Relaxed structures: ZrH2

In ZrH2, every Zr atom was replaced by Ti, Sn or Hf. Each began in the structure of ZrH2, and the atoms and the lattice relaxed within its symmetry.

ZrH2 (Fm-3m), unstable to distortion according to a learned potential, relaxed in PBE (VASP):
{"group": "Fm-3m", "cell": {"a": 4.808}, "sites": [["H", "8c", 0.25, 0.25, 0.25], ["Zr", "4a", 0, 0, 0]]}

SnH2 (Fm-3m), unstable to distortion according to a learned potential, relaxed in PBE (VASP):
{"group": "Fm-3m", "cell": {"a": 5.385}, "sites": [["H", "8c", 0.25, 0.25, 0.25], ["Sn", "4a", 0, 0, 0]]}

SnH2 (Fm-3m), unstable to distortion according to a learned potential, relaxed in PBEsol (ABINIT):
{"group": "Fm-3m", "cell": {"a": 5.274}, "sites": [["H", "8c", 0.25, 0.25, 0.25], ["Sn", "4a", 0, 0, 0]]}

HfH2 (Fm-3m), unstable to distortion according to a learned potential, relaxed in PBE (VASP) (doubtful):
{"group": "Fm-3m", "cell": {"a": 4.719}, "sites": [["H", "8c", 0.25, 0.25, 0.25], ["Hf", "4a", 0, 0, 0]]}

HfH2 (Fm-3m), unstable to distortion according to a learned potential, relaxed in r2SCAN (GPAW):
{"group": "Fm-3m", "cell": {"a": 4.71}, "sites": [["H", "8c", 0.25, 0.25, 0.25], ["Hf", "4a", 0, 0, 0]]}

TiH2 (Fm-3m), held on the lattice of ZrH2, relaxed in PBE (VASP):
{"group": "Fm-3m", "cell": {"a": 4.808}, "sites": [["H", "8c", 0.25, 0.25, 0.25], ["Ti", "4a", 0, 0, 0]]}
